Relaxed structures: LaAuSi

In LaAuSi, every Au atom was replaced by Cu, Zn or Ag. Each began in the structure of LaAuSi, and the atoms and the lattice relaxed within its symmetry.

LaAuSi (I-4m2), relaxed in PBEsol (our DFT code):
{"group": "I-4m2", "cell": {"a": 4.246, "c": 15.113}, "sites": [["Au", "4e", 0, 0, 0.4105], ["La", "2a", 0, 0, 0], ["La", "2c", 0, 0.5, 0.25], ["Si", "4f", 0, 0.5, 0.6713]]}

LaAuSi (I-4m2), relaxed in vdW-DF2 (VASP):
{"group": "I-4m2", "cell": {"a": 4.41, "c": 15.803}, "sites": [["Au", "4e", 0, 0, 0.4101], ["La", "2a", 0, 0, 0], ["La", "2c", 0, 0.5, 0.25], ["Si", "4f", 0, 0.5, 0.6738]]}

LaCuSi (I-4m2), relaxed in r2SCAN (our DFT code):
{"group": "I-4m2", "cell": {"a": 4.224, "c": 14.407}, "sites": [["Cu", "4e", 0, 0, 0.0863], ["La", "2b", 0, 0, 0.5], ["La", "2d", 0, 0.5, 0.75], ["Si", "4f", 0, 0.5, 0.1648]]}

LaCuSi (I-4m2), relaxed in PBEsol (our DFT code):
{"group": "I-4m2", "cell": {"a": 4.169, "c": 14.273}, "sites": [["Cu", "4e", 0, 0, 0.0863], ["La", "2b", 0, 0, 0.5], ["La", "2d", 0, 0.5, 0.75], ["Si", "4f", 0, 0.5, 0.1652]]}

LaCuSi (I-4m2), relaxed in vdW-DF2 (VASP):
{"group": "I-4m2", "cell": {"a": 4.329, "c": 14.814}, "sites": [["Cu", "4e", 0, 0, 0.4135], ["La", "2a", 0, 0, 0], ["La", "2c", 0, 0.5, 0.25], ["Si", "4f", 0, 0.5, 0.6662]]}

LaZnSi (I-4m2), relaxed in vdW-DF2 (VASP):
{"group": "I-4m2", "cell": {"a": 4.408, "c": 14.96}, "sites": [["La", "2a", 0, 0, 0], ["La", "2c", 0, 0.5, 0.25], ["Si", "4f", 0, 0.5, 0.6693], ["Zn", "4e", 0, 0, 0.4155]]}

LaAgSi (I-4m2), relaxed in PBEsol (our DFT code):
{"group": "I-4m2", "cell": {"a": 4.273, "c": 15.116}, "sites": [["Ag", "4e", 0, 0, 0.0886], ["La", "2b", 0, 0, 0.5], ["La", "2d", 0, 0.5, 0.75], ["Si", "4f", 0, 0.5, 0.1718]]}

LaAgSi (I-4m2), relaxed in vdW-DF2 (VASP):
{"group": "I-4m2", "cell": {"a": 4.441, "c": 15.777}, "sites": [["Ag", "4e", 0, 0, 0.4116], ["La", "2a", 0, 0, 0], ["La", "2c", 0, 0.5, 0.25], ["Si", "4f", 0, 0.5, 0.6741]]}

LaZnSi (I-4m2), held on the lattice of LaAuSi, relaxed in r2SCAN (our DFT code):
{"group": "I-4m2", "cell": {"a": 4.306, "c": 15.184}, "sites": [["La", "2b", 0, 0, 0.5], ["La", "2d", 0, 0.5, 0.75], ["Si", "4f", 0, 0.5, 0.1694], ["Zn", "4e", 0, 0, 0.0844]]}

LaZnSi (I-4m2), held on the lattice of LaAuSi, relaxed in PBEsol (our DFT code):
{"group": "I-4m2", "cell": {"a": 4.246, "c": 15.113}, "sites": [["La", "2a", 0, 0, 0], ["La", "2c", 0, 0.5, 0.25], ["Si", "4f", 0, 0.5, 0.6691], ["Zn", "4e", 0, 0, 0.4158]]}

LaZnSi (I-4m2), held on the lattice of LaAuSi, relaxed in vdW-DF2 (VASP):
{"group": "I-4m2", "cell": {"a": 4.41, "c": 15.806}, "sites": [["La", "2a", 0, 0, 0], ["La", "2c", 0, 0.5, 0.25], ["Si", "4f", 0, 0.5, 0.6711], ["Zn", "4e", 0, 0, 0.4153]]}
